Hexagonal LiZnGe from first principles

LiZnGe was built from LiGaGe (P63mc) by replacing Ga by Zn.

Method
Structure relaxed by PBEsol in a DFT program. Relaxed separately: the machine-learned potential MACE-MPA-0.

Computing times, on virtual CPUs of a shared Intel Xeon (Granite Rapids) server
Method | k-points | One run
PBEsol | 10×10×6 | 50 s on 1 CPU
r2SCAN | 10×10×6 | 30 s on 1 CPU
MACE-MPA-0 | n/a | under 1 s on 1 CPU
One run is the wall time to compute the 6-atom cell from scratch, at fixed geometry with those k-points, plus any analysis of its bands, orbitals and charges, which differs between methods.

PBEsol: This metal's shear constants change too much with the k-mesh or smearing to give. The plasma energy is the unscreened one, from the bands' slopes on the Fermi surface, which was sampled on a fine grid of its own, and not on the k-mesh. It is not the plasmon's energy, which is shifted by transitions between bands. Among metals that have been measured, Drude fits to optical data mostly come within 10% of such values for simple and noble metals. They are up to about 40% lower for transition metals and their compounds, and lower still for strongly correlated ones. The mean over directions is a root mean square, and can be far from the value in any one direction: here the values in the basal plane and along c differ by a factor of up to 1.8. The resistivity is only the part that phonons cause in a perfect, ordered crystal, by the Boltzmann equation with harmonic phonons and no thermal expansion. In tests, half of 39 compounds measured 1.2 to 2 times PBEsol's, in part from their defects. A third measured more, carbides often several times as much, and a few somewhat less. The mean over directions is the inverse of the mean conductivity, and is near a polycrystal's value.

Structure
The crystal is hexagonal (P63mc). Its primitive cell in POSCAR format:
LiZnGe
1.0
4.2403 0 0
-2.1201 3.6722 0
0 0 6.0944
Li Zn Ge
2 2 2
Direct
0 0 0.7465
0 0 0.2465
0.6667 0.3333 0.53
0.3333 0.6667 0.03
0.3333 0.6667 0.4736
0.6667 0.3333 0.9736

Properties
Property | Method and value
Formation energy (eV/atom) | PBEsol gives −0.206, MACE-MPA-0 gives −0.207
Volume per atom (Å³) | PBEsol gives 15.82, MACE-MPA-0 gives 16.72
Resistivity from phonons at 300 K (mean over directions), in μΩ cm | PBEsol gives 23.5
Drude plasma energy (mean over directions), in eV | PBEsol gives 6.75

It has no band gap in PBEsol.

Stability
At 0 K, PBEsol finds no imaginary vibration in a supercell of 108 atoms.